Computed properties of Si3C2Sn (Cmc21)

This crystal was derived from Si3C2Ge (Cmc21; itself made from SiC by substitution) by replacing Ge by Sn.

Method
The DFT code relaxed the cell in PBEsol, with the DFT code's soft PAW datasets, plane waves to 420 eV, Gaussian smearing of 0.1 eV. A copy was also relaxed with the machine-learned potential MACE-MPA-0 and r2SCAN.

Computing times, on virtual CPUs of a shared Intel Xeon (Granite Rapids) server
Method | k-points | One run
PBEsol | 10×6×4 | 2.5 min on 1 CPU
r2SCAN | 10×6×4 | 87 s on 1 CPU
MACE-MPA-0 | n/a | under 1 s on 1 CPU
One run is the wall time to compute the 12-atom cell from scratch, at fixed geometry with those k-points, plus any analysis of its bands, orbitals and charges, which differs between methods.

A machine-learned potential finds that this structure, once disturbed, distorts and gains at least 20 meV per atom. The density of states is a broadened average over interpolated bands, and can be 20% or more from the value at the Fermi level itself. The formation energy's elemental references include diamond-cubic C.

Properties
Property | PBEsol | MACE-MPA-0 | r2SCAN
Formation energy (eV/atom) | 0.297 | 0.277 | 0.351
Volume per atom (Å³) | 13.85 | 14.62 | 14.05
Bulk modulus (GPa) | n/a | 125 | n/a
Density of states within 0.4 eV of E_F (states/eV per atom) | 0.22 | n/a | 0.21

It has no band gap in PBEsol.

Stability
At 0 K, MACE-MPA-0 finds it unstable, with imaginary vibration in a supercell of 24 atoms (down to 116i cm⁻¹). In PBEsol it is unstable against its elements.

Structure
The crystal is orthorhombic (Cmc21). Its primitive cell in POSCAR format:
Si3C2Sn
1.0
-3.0973 0 0
0 0 -5.8484
-1.5487 -9.1719 0
C Si Sn
4 6 2
Direct
0.5673 0.1389 0.8653
0.7764 0.6288 0.4473
0.2236 0.1288 0.5527
0.4327 0.6389 0.1347
0.1211 0.0744 0.7578
0.514 0.4207 0.9719
0.7627 0.9724 0.4746
0.2373 0.4724 0.5254
0.486 0.9207 0.0281
0.8789 0.5744 0.2422
0.1073 0.6397 0.7854
0.8927 0.1397 0.2146